Relaxed structures: MoPt2

In MoPt2, a fraction x of the Pt atoms was replaced by Pd. Every composition used one cell of 12 atoms with 8 of these sites, and the atoms and the lattice relaxed.

MoPt2 (C2/m), relaxed in r2SCAN (VASP):
{"group": "C2/m", "cell": {"a": 4.823, "b": 8.317, "c": 2.764, "beta": 124.91}, "sites": [["Mo", "2a", 0, 0, 0], ["Pt", "4g", 0, 0.3367, 0]]}

MoPt2 (C2/m), relaxed in PBEsol (GPAW):
{"group": "C2/m", "cell": {"a": 4.792, "b": 8.263, "c": 2.748, "beta": 124.94}, "sites": [["Mo", "2a", 0, 0, 0], ["Pt", "4g", 0, 0.3366, 0]]}

Mo4Pd3Pt5 (C2), relaxed in PBEsol (GPAW):
{"group": "C2", "cell": {"a": 9.118, "b": 8.227, "c": 4.783, "beta": 99.53}, "sites": [["Mo", "2a", 0, 0.0018, 0], ["Mo", "2b", 0, 0.5045, 0.5], ["Mo", "4c", 0.249, 0.4973, 0.2496], ["Pd", "2b", 0, 0.1659, 0.5], ["Pd", "4c", 0.2494, 0.3345, 0.7483], ["Pt", "2a", 0, 0.336, 0], ["Pt", "2a", 0, 0.6648, 0], ["Pt", "2b", 0, 0.8385, 0.5], ["Pt", "4c", 0.2493, 0.1625, 0.249]]}

Mo4Pd5Pt3 (C2), relaxed in PBEsol (GPAW):
{"group": "C2", "cell": {"a": 9.102, "b": 8.204, "c": 4.778, "beta": 99.52}, "sites": [["Mo", "2a", 0, 0.7546, 0], ["Mo", "2b", 0, 0.2518, 0.5], ["Mo", "4c", 0.2491, 0.2474, 0.2492], ["Pd", "2a", 0, 0.417, 0], ["Pd", "2b", 0, 0.5863, 0.5], ["Pd", "2b", 0, 0.9146, 0.5], ["Pd", "4c", 0.2493, 0.5839, 0.2494], ["Pt", "2a", 0, 0.0874, 0], ["Pt", "4c", 0.2494, 0.4129, 0.7479]]}

Mo4Pd7Pt (C2), relaxed in PBEsol (GPAW):
{"group": "C2", "cell": {"a": 9.083, "b": 8.177, "c": 4.775, "beta": 99.36}, "sites": [["Mo", "2a", 0, 0.9993, 0], ["Mo", "2b", 0, 0.5022, 0.5], ["Mo", "4c", 0.2491, 0.9988, 0.7491], ["Pd", "2a", 0, 0.3351, 0], ["Pd", "2a", 0, 0.6644, 0], ["Pd", "2b", 0, 0.1669, 0.5], ["Pd", "4c", 0.2492, 0.3346, 0.7494], ["Pd", "4c", 0.2493, 0.1647, 0.248], ["Pt", "2b", 0, 0.8361, 0.5]]}

MoPd2 (Immm), relaxed in r2SCAN (VASP):
{"group": "Immm", "cell": {"a": 2.745, "b": 3.95, "c": 8.221}, "sites": [["Mo", "2a", 0, 0, 0], ["Pd", "4i", 0, 0, 0.3346]]}

MoPd2 (Immm), relaxed in PBEsol (GPAW):
{"group": "Immm", "cell": {"a": 2.728, "b": 3.916, "c": 8.166}, "sites": [["Mo", "2a", 0, 0, 0], ["Pd", "4i", 0, 0, 0.3347]]}
